Relaxed structures: MoCrC2

Biaxial strain was applied to MoCrC2 in the (0001) plane. Positive strain is tensile. Indices refer to the conventional cell of the ordered crystal (P63/mmc). The atoms and the rest of the lattice relaxed, so that the only stress is the imposed one.

MoCrC2 (P63/mmc), -0.5% biaxial strain in the (0001) plane, relaxed in PBEsol (VASP):
{"group": "P6_3/mmc", "cell": {"a": 2.782, "c": 10.896}, "sites": [["C", "4f", "1/3", "2/3", 0.1356], ["Cr", "2b", 0, 0, 0.25], ["Mo", "2a", 0, 0, 0]]}

MoCrC2 (P63/mmc), +0.5% biaxial strain in the (0001) plane, relaxed in PBEsol (VASP):
{"group": "P6_3/mmc", "cell": {"a": 2.81, "c": 10.841}, "sites": [["C", "4f", "1/3", "2/3", 0.1355], ["Cr", "2b", 0, 0, 0.25], ["Mo", "2a", 0, 0, 0]]}

MoCrC2 (P63/mmc), +1% biaxial strain in the (0001) plane, relaxed in PBEsol (VASP):
{"group": "P6_3/mmc", "cell": {"a": 2.824, "c": 10.815}, "sites": [["C", "4f", "1/3", "2/3", 0.1354], ["Cr", "2b", 0, 0, 0.25], ["Mo", "2a", 0, 0, 0]]}

MoCrC2 (P63/mmc), +1% biaxial strain in the (0001) plane, other dimensions held, relaxed in PBEsol (VASP):
{"group": "P6_3/mmc", "cell": {"a": 2.824, "c": 10.869}, "sites": [["C", "4f", "1/3", "2/3", 0.1354], ["Cr", "2b", 0, 0, 0.25], ["Mo", "2a", 0, 0, 0]]}
